Relaxed structures: RuAl

One point defect at a time was put into RuAl: Al vacancy; Al-on-Ru antisite; H interstitial. The perfect cell has 32 atoms. Its lattice was held, and the atoms relaxed.

A neutral Al-on-Ru antisite in RuAl (Pm-3m), 32-atom cell, relaxed in PBEsol (Quantum ESPRESSO):
{"group": "Fm-3m", "cell": {"a": 11.902}, "sites": [["Al", "4b", 0, 0, 0.5], ["Al", "32f", 0.124, 0.124, 0.124], ["Al", "32f", 0.13, 0.13, 0.37], ["Ru", "4a", 0, 0, 0], ["Ru", "8c", 0.25, 0.25, 0.25], ["Ru", "24d", 0, 0.25, 0.25], ["Ru", "24e", 0, 0, 0.2571]]}

A neutral H interstitial in RuAl (Pm-3m), 32-atom cell, relaxed in r2SCAN (VASP):
{"group": "Fmm2", "cell": {"a": 11.931, "b": 11.931, "c": 11.931}, "sites": [["Al", "8d", 0.1245, 0, 0.3752], ["Al", "8d", 0.1247, 0, 0.6246], ["Al", "8d", 0.1255, 0, 0.1256], ["Al", "8d", 0.1336, 0, 0.8707], ["Al", "16e", 0.1252, 0.2487, 0.6257], ["Al", "16e", 0.1257, 0.2499, 0.3743], ["H", "4a", 0, 0, 0.9464], ["Ru", "8c", 0, 0.1242, 0.7507], ["Ru", "8c", 0, 0.125, 0.2501], ["Ru", "8c", 0, 0.1259, 0.4998], ["Ru", "8c", 0, 0.1289, 0.0009], ["Ru", "16e", 0.2488, 0.1256, 0.2489], ["Ru", "16e", 0.2499, 0.1251, 0.5001]]}
